Computed properties of Rb2LuGaBrCl5 (P1)

Rb2LuGaBrCl5 was built from Rb2ScGaBr6 (R-3) by replacing Sc by Lu, then replacing 83.3% of the Br by Cl in an ordered pattern.

PBEsol: plane-wave DFT (our DFT code), gave the structure
HSE06: hybrid DFT (our DFT code), relaxed for itself
r2SCAN: meta-GGA DFT (our DFT code), relaxed for itself

Computing times, on virtual CPUs of a shared AMD EPYC server
Method | k-points | One run
PBEsol (our DFT code) | 4×4×4 | 94 s on 1 CPU
r2SCAN (our DFT code) | 4×4×4 | 77 s on 1 CPU
TM (VASP) | 4×4×4 | not given
HSE06 (our DFT code) | 2×2×2 | 74 s on 1 CPU
One run is the wall time to compute the 10-atom cell from scratch, at fixed geometry with those k-points, plus any analysis of its bands, orbitals and charges, which differs between methods. Semilocal runs correct the energies, forces and stresses of HSE06 (our DFT code) for a coarse k-mesh, and a single run's time leaves them out.

The formation energy's elemental references include the Br2 molecule. The HSE06 k-mesh is coarse, which can put its gap about 0.05 eV off.

Band gap (eV): PBEsol gives 3.44, HSE06 gives 4.76, r2SCAN gives 4.02
Formation energy (eV/atom): PBEsol gives −1.861, HSE06 gives −1.963, r2SCAN gives −2.078
Volume per atom (Å³): PBEsol gives 31.08, HSE06 gives 33.22, r2SCAN gives 32.16
Mean static permittivity: PBEsol gives 11.9, r2SCAN gives 12.2
Bulk modulus (GPa): PBEsol gives 19, HSE06 gives 17, r2SCAN gives 18

In PBEsol the gap is indirect; the valence edge is mainly Ga s and Cl p; the conduction edge is mainly Ga p and Lu d.

At 0 K, PBEsol finds no imaginary vibration at the zone centre. The machine-learned potential PET-OMAD-S relaxes the crystal into a higher symmetry, or very nearly so.

The crystal is triclinic (P1). Its primitive cell in POSCAR format:
Rb2LuGaBrCl5
1.0
3.7301 2.3319 6.0157
-3.9564 2.3612 6.1506
-0.0874 -4.3528 5.9554
Lu Ga Cl Br Rb
1 1 5 1 2
Direct
0.0019 0.0087 0.9934
0.4938 0.4977 0.501
0.7919 0.1832 0.289
0.2098 0.8175 0.7112
0.3221 0.8107 0.143
0.678 0.1986 0.8489
0.1511 0.3061 0.7326
0.8353 0.6895 0.2721
0.2496 0.2181 0.2667
0.7665 0.77 0.742